Relaxed structures: In8Te3Se4S

In In8Te3Se4S, one Te atom in 6 (site 1 of 3) was replaced by As, I or Bi. All runs used one cell of 32 atoms, in which the atoms and the lattice relaxed.

In8Te3Se4S (Pm), relaxed in r2SCAN+D3(BJ):
{"group": "Pm", "cell": {"a": 7.106, "b": 4.124, "c": 17.32, "beta": 90.87}, "sites": [["In", "1a", 0.1473, 0, 0.0842], ["In", "1a", 0.1473, 0, 0.9241], ["In", "1a", 0.5074, 0, 0.4139], ["In", "1a", 0.5089, 0, 0.5749], ["In", "1b", 0.0077, 0.5, 0.4155], ["In", "1b", 0.0181, 0.5, 0.5761], ["In", "1b", 0.6619, 0.5, 0.9239], ["In", "1b", 0.6703, 0.5, 0.0852], ["S", "1a", 0.8272, 0, 0.147], ["Se", "1a", 0.1689, 0, 0.345], ["Se", "1a", 0.1824, 0, 0.6461], ["Se", "1a", 0.8175, 0, 0.852], ["Se", "1b", 0.6731, 0.5, 0.3442], ["Te", "1b", 0.3177, 0.5, 0.8398], ["Te", "1b", 0.3287, 0.5, 0.1675], ["Te", "1b", 0.6823, 0.5, 0.6606]]}

In8Te3Se4S (Pm), relaxed in rVV10:
{"group": "Pm", "cell": {"a": 7.273, "b": 4.219, "c": 17.081, "beta": 90.82}, "sites": [["In", "1a", 0.0061, 0, 0.4128], ["In", "1a", 0.0171, 0, 0.5787], ["In", "1a", 0.6643, 0, 0.9219], ["In", "1a", 0.673, 0, 0.0886], ["In", "1b", 0.1476, 0.5, 0.0868], ["In", "1b", 0.1483, 0.5, 0.9214], ["In", "1b", 0.5055, 0.5, 0.4108], ["In", "1b", 0.5065, 0.5, 0.5772], ["S", "1b", 0.8292, 0.5, 0.1521], ["Se", "1a", 0.6722, 0, 0.3392], ["Se", "1b", 0.1669, 0.5, 0.3401], ["Se", "1b", 0.1805, 0.5, 0.6512], ["Se", "1b", 0.8192, 0.5, 0.8471], ["Te", "1a", 0.32, 0, 0.8355], ["Te", "1a", 0.3296, 0, 0.1719], ["Te", "1a", 0.6806, 0, 0.6647]]}

In8Te3Se4S (Pm), relaxed in HSE06+D3(BJ):
{"group": "Pm", "cell": {"a": 7.022, "b": 4.077, "c": 16.735, "beta": 90.75}, "sites": [["In", "1a", 0.1465, 0, 0.0859], ["In", "1a", 0.148, 0, 0.9218], ["In", "1a", 0.5062, 0, 0.5767], ["In", "1a", 0.5064, 0, 0.4114], ["In", "1b", 0.0074, 0.5, 0.4142], ["In", "1b", 0.0169, 0.5, 0.5789], ["In", "1b", 0.6649, 0.5, 0.9218], ["In", "1b", 0.6727, 0.5, 0.0874], ["S", "1a", 0.8277, 0, 0.1523], ["Se", "1a", 0.1675, 0, 0.3406], ["Se", "1a", 0.1802, 0, 0.6516], ["Se", "1a", 0.8193, 0, 0.8463], ["Se", "1b", 0.6736, 0.5, 0.3396], ["Te", "1b", 0.3204, 0.5, 0.8353], ["Te", "1b", 0.3293, 0.5, 0.1711], ["Te", "1b", 0.6798, 0.5, 0.6651]]}

As substituting for Te (site 1 of 3) in In8Te3Se4S (Pm), 1 in 6, relaxed in r2SCAN+D3(BJ):
32
Lattice="-7.123 -4.1328 -0.0116 7.123 -4.1328 0.0116 0.0392 4.1328 16.8764" pbc="T T T"
In 2.326 -6.199 1.434
In -1.059 -4.143 1.407
In 6.064 -4.123 1.419
In 2.325 -2.066 1.436
S -5.895 -4.131 2.487
S 1.228 -4.134 2.499
Te -2.343 -6.199 2.839
Te -2.332 -2.066 2.823
Se -1.196 -4.145 5.834
Se -4.772 -2.066 5.792
Se 2.355 -2.066 5.817
Se -1.196 0.012 5.834
In -3.59 -4.129 7.032
In 3.533 -4.137 7.043
In -0.022 -2.066 7.012
In -0.005 -6.199 7.065
In -0.072 -2.066 9.792
In -3.623 -0.139 9.831
In 3.5 0.139 9.843
In 0.106 2.066 9.874
Se -1.216 -4.145 10.931
Se -1.216 0.012 10.931
As -4.754 -2.066 11.142
Te 2.359 -2.066 11.166
Te -2.317 -2.066 14.051
Te -2.284 2.066 14.097
Se -5.847 -0.003 14.255
Se 1.276 0.003 14.267
In 2.389 -2.066 15.513
In -1.051 -0.021 15.508
In 6.073 0.021 15.519
In 2.386 2.066 15.516

As substituting for Te (site 1 of 3) in In8Te3Se4S (Pm), 1 in 6, relaxed in rVV10:
32
Lattice="-7.2762 -4.2213 -0.0158 7.2762 -4.2213 0.0158 0.0502 4.2213 16.7921" pbc="T T T"
In -1.074 -4.229 1.436
In 2.371 -6.332 1.481
In 6.202 -4.213 1.452
In 2.369 -2.111 1.485
S -6.027 -4.219 2.547
S 1.249 -4.223 2.563
Te -2.379 -2.111 2.872
Te 4.888 -2.111 2.9
Se -1.215 -4.234 5.73
Se -4.872 -2.111 5.681
Se 2.41 -2.111 5.709
Se -1.215 0.013 5.73
In -0.017 -2.111 6.926
In 0 -6.332 6.993
In -3.664 -4.217 6.954
In 3.612 -4.226 6.97
In -0.072 -2.111 9.759
In -3.701 -0.152 9.805
In 3.576 0.152 9.821
In 0.118 2.111 9.856
Se -1.24 -4.232 10.929
Se -1.24 0.01 10.929
Te 2.412 -2.111 11.149
As -4.853 -2.111 11.169
Te -2.359 -2.111 13.932
Te -2.324 2.111 13.974
Se -5.956 -0.005 14.119
Se 1.321 0.005 14.135
In 2.448 -2.111 15.42
In -1.056 -0.02 15.4
In 6.22 0.02 15.416
In 2.445 2.111 15.428

As substituting for Te (site 1 of 3) in In8Te3Se4S (Pm), 1 in 6, relaxed in HSE06+D3(BJ):
32
Lattice="-7.043 -4.083 -0.0089 7.043 -4.083 0.0089 0.0333 4.083 16.3554" pbc="T T T"
In 2.289 -6.125 1.421
In -1.042 -4.095 1.384
In 6.001 -4.071 1.393
In 2.285 -2.042 1.428
S -5.833 -4.08 2.492
S 1.21 -4.086 2.501
Te -2.307 -2.042 2.789
Te 4.721 -2.042 2.815
Se -4.718 -2.042 5.541
Se -1.171 -4.098 5.589
Se 2.328 -2.042 5.569
Se -1.171 0.015 5.589
In 0.005 -6.125 6.83
In -3.543 -4.077 6.783
In 3.5 -4.089 6.792
In -0.019 -2.042 6.771
In -0.077 -2.042 9.523
In -3.573 -0.137 9.554
In 3.47 0.137 9.563
In 0.105 2.042 9.615
Se -1.2 -4.095 10.678
Se -1.2 0.012 10.678
As -4.691 -2.042 10.885
Te 2.333 -2.042 10.876
Te -2.322 -2.042 13.547
Te -2.274 2.042 13.601
Se -5.792 -0.005 13.73
Se 1.251 0.005 13.739
In 2.34 -2.042 15.003
In -1.046 -0.027 14.992
In 5.997 0.027 15.001
In 2.332 2.042 15.014

I substituting for Te (site 1 of 3) in In8Te3Se4S (Pm), 1 in 6, relaxed in r2SCAN+D3(BJ):
32
Lattice="-7.1236 -4.1271 -0.0226 7.1236 -4.1271 0.0226 0.0604 4.1271 17.304" pbc="T T T"
In 2.323 -6.191 1.492
In -1.059 -4.134 1.462
In 6.064 -4.121 1.485
In 2.319 -2.064 1.503
S -5.9 -4.122 2.545
S 1.223 -4.132 2.567
Te -2.345 -6.191 2.897
Te -2.34 -2.064 2.881
Se -4.727 -2.064 5.923
Se -1.151 -4.121 5.962
Se 2.352 -2.064 5.963
Se -1.151 -0.007 5.962
In -3.549 -4.138 7.117
In 3.575 -4.117 7.139
In 0.028 -6.191 7.152
In -0.005 -2.064 7.204
In 3.751 -0.318 9.898
In -3.372 0.318 9.876
In -0.458 2.064 9.882
In -0.055 -2.064 9.995
I -4.794 -2.064 11.159
Se -1.185 -4.068 11.311
Se -1.185 -0.059 11.311
Te 2.293 -2.064 11.562
Te -2.286 -2.064 14.535
Te -2.262 2.064 14.558
Se -5.825 -0.003 14.723
Se 1.299 0.003 14.746
In 2.413 -2.064 16
In -1.028 -0.014 15.994
In 6.096 0.014 16.016
In 2.411 2.064 16.012

I substituting for Te (site 1 of 3) in In8Te3Se4S (Pm), 1 in 6, relaxed in rVV10:
32
Lattice="-7.2792 -4.2239 -0.0433 7.2792 -4.2239 0.0433 0.1124 4.2239 17.151" pbc="T T T"
In 2.388 -6.336 1.538
In -1.054 -4.226 1.492
In 6.225 -4.222 1.535
In 2.39 -2.112 1.549
S -6.008 -4.22 2.589
S 1.271 -4.228 2.632
Te -2.379 -2.112 2.931
Te 4.906 -2.112 2.982
Se -1.155 -4.207 5.819
Se -4.854 -2.112 5.763
Se 2.395 -2.112 5.807
Se -1.155 -0.017 5.819
In 0.01 -6.336 7.028
In -3.63 -4.231 6.953
In 3.649 -4.217 6.996
In 0.007 -2.112 7.103
In -3.542 0.171 9.82
In -0.059 -2.112 9.942
In 3.737 -0.171 9.863
In -0.245 2.112 9.869
Se -1.233 -4.204 11.228
Se -1.233 -0.02 11.228
I -4.887 -2.112 11.328
Te 2.367 -2.112 11.503
Te -2.247 -2.112 14.336
Te -2.24 2.112 14.339
Se -5.869 -0.001 14.503
Se 1.41 0.001 14.546
In 2.543 -2.112 15.84
In -0.976 -0.002 15.814
In 2.54 2.112 15.847
In 6.303 0.002 15.857

I substituting for Te (site 1 of 3) in In8Te3Se4S (Pm), 1 in 6, relaxed in HSE06+D3(BJ):
32
Lattice="-7.0386 -4.0796 -0.0169 7.0386 -4.0796 0.0169 0.0477 4.0796 16.7412" pbc="T T T"
In -1.031 -4.088 1.443
In 2.292 -6.119 1.48
In 6.008 -4.072 1.46
In 2.285 -2.04 1.494
S -5.822 -4.073 2.555
S 1.216 -4.086 2.572
Te -2.305 -2.04 2.847
Te 4.727 -2.04 2.884
Se -1.142 -4.077 5.702
Se -4.691 -2.04 5.659
Se 2.309 -2.04 5.683
Se -1.142 -0.003 5.702
In -3.519 -4.092 6.849
In 0.017 -6.119 6.903
In 3.52 -4.067 6.866
In -0.012 -2.04 6.937
In 3.677 -0.302 9.604
In -3.361 0.302 9.587
In -0.419 2.04 9.613
In -0.073 -2.04 9.697
I -4.741 -2.04 10.902
Se -1.186 -4.026 11.012
Se -1.186 -0.054 11.012
Te 2.247 -2.04 11.255
Te -2.272 -2.04 13.99
Te -2.244 2.04 14.012
Se -5.76 -0.005 14.158
Se 1.278 0.005 14.174
In 2.37 -2.04 15.446
In -1.016 -0.015 15.437
In 6.023 0.015 15.454
In 2.368 2.04 15.462

Bi substituting for Te (site 1 of 3) in In8Te3Se4S (Pm), 1 in 6, relaxed in r2SCAN+D3(BJ) (doubtful: the k-mesh, or the interpolation on it, may be too coarse):
32
Lattice="-7.1742 -4.0753 -0.0859 7.1742 -4.0753 0.0859 0.2072 4.0753 17.3163" pbc="T T T"
In 2.395 -6.113 1.524
In -1.034 -4.072 1.454
In 6.14 -4.079 1.54
In 2.393 -2.038 1.532
S -5.929 -4.074 2.484
S 1.246 -4.077 2.57
Te -2.339 -6.113 2.883
Te -2.344 -2.038 2.888
Se -4.771 -2.038 5.848
Se -1.137 -4.075 5.93
Se -1.137 -0.001 5.93
Se 2.429 -2.038 5.964
In -3.549 -4.059 7.092
In 0.035 -6.113 7.195
In 3.625 -4.092 7.178
In 0.046 -2.038 7.163
In -0.012 -2.038 9.946
In -3.558 -0.165 9.882
In 3.616 0.165 9.968
In 0.064 2.038 9.989
Se -1.226 -4.068 11.101
Se -1.226 -0.008 11.101
Te 2.417 -2.038 11.392
Bi -4.873 -2.038 11.694
Te -2.085 -2.038 14.518
Te -2.085 2.038 14.503
Se -5.664 -0.002 14.708
Se 1.51 0.002 14.793
In 2.661 -2.038 16.045
In -0.845 0.005 15.994
In 6.329 -0.005 16.08
In 2.657 2.038 16.059

Bi substituting for Te (site 1 of 3) in In8Te3Se4S (Pm), 1 in 6, relaxed in rVV10:
32
Lattice="-7.3326 -4.1651 -0.0932 7.3326 -4.1651 0.0932 0.231 4.1651 17.1776" pbc="T T T"
In -1.052 -4.158 1.472
In 2.443 -6.248 1.564
In 6.281 -4.172 1.565
In 2.439 -2.083 1.586
S -6.067 -4.162 2.532
S 1.265 -4.168 2.625
Te -2.394 -2.083 2.929
Te 4.95 -2.083 3.014
Se -4.867 -2.083 5.721
Se -1.144 -4.164 5.806
Se 2.491 -2.083 5.838
Se -1.144 -0.002 5.806
In -3.614 -4.15 6.985
In 0.046 -6.248 7.104
In 3.719 -4.18 7.078
In 0.059 -2.083 7.067
In -3.625 -0.172 9.829
In 0.001 -2.083 9.902
In 3.707 0.172 9.922
In 0.073 2.083 9.95
Se -1.245 -4.155 11.082
Se -1.245 -0.01 11.082
Te 2.484 -2.083 11.362
Bi -4.979 -2.083 11.681
Te -2.118 -2.083 14.333
Te -2.118 2.083 14.306
Se -5.767 -0.008 14.513
Se 1.566 0.008 14.606
In -0.847 0.009 15.821
In 2.736 -2.083 15.889
In 6.486 -0.009 15.914
In 2.734 2.083 15.924

Bi substituting for Te (site 1 of 3) in In8Te3Se4S (Pm), 1 in 6, relaxed in HSE06+D3(BJ):
32
Lattice="-7.0852 -4.0066 -0.0758 7.0852 -4.0066 0.0758 0.1856 4.0066 16.8569" pbc="T T T"
In -1.018 -4 1.433
In 2.355 -6.01 1.507
In 6.068 -4.013 1.508
In 2.352 -2.003 1.515
S -5.861 -4.005 2.499
S 1.224 -4.008 2.575
Te -2.324 -2.003 2.868
Te 4.768 -2.003 2.934
Se -4.728 -2.003 5.627
Se -1.112 -4.005 5.708
Se 2.387 -2.003 5.737
Se -1.112 -0.001 5.708
In -3.497 -3.988 6.865
In 3.588 -4.025 6.94
In 0.035 -6.01 6.992
In 0.047 -2.003 6.968
In -3.502 -0.172 9.629
In -0.015 -2.003 9.726
In 3.583 0.172 9.705
In 0.045 2.003 9.756
Se -1.218 -3.998 10.908
Se -1.218 -0.008 10.908
Te 2.395 -2.003 11.157
Bi -4.83 -2.003 11.486
Te -2.097 2.003 14.045
Te -2.094 -2.003 14.067
Se -5.627 0.001 14.239
Se 1.458 -0.001 14.315
In -0.861 0.008 15.541
In 2.6 -2.003 15.592
In 6.224 -0.008 15.617
In 2.592 2.003 15.607
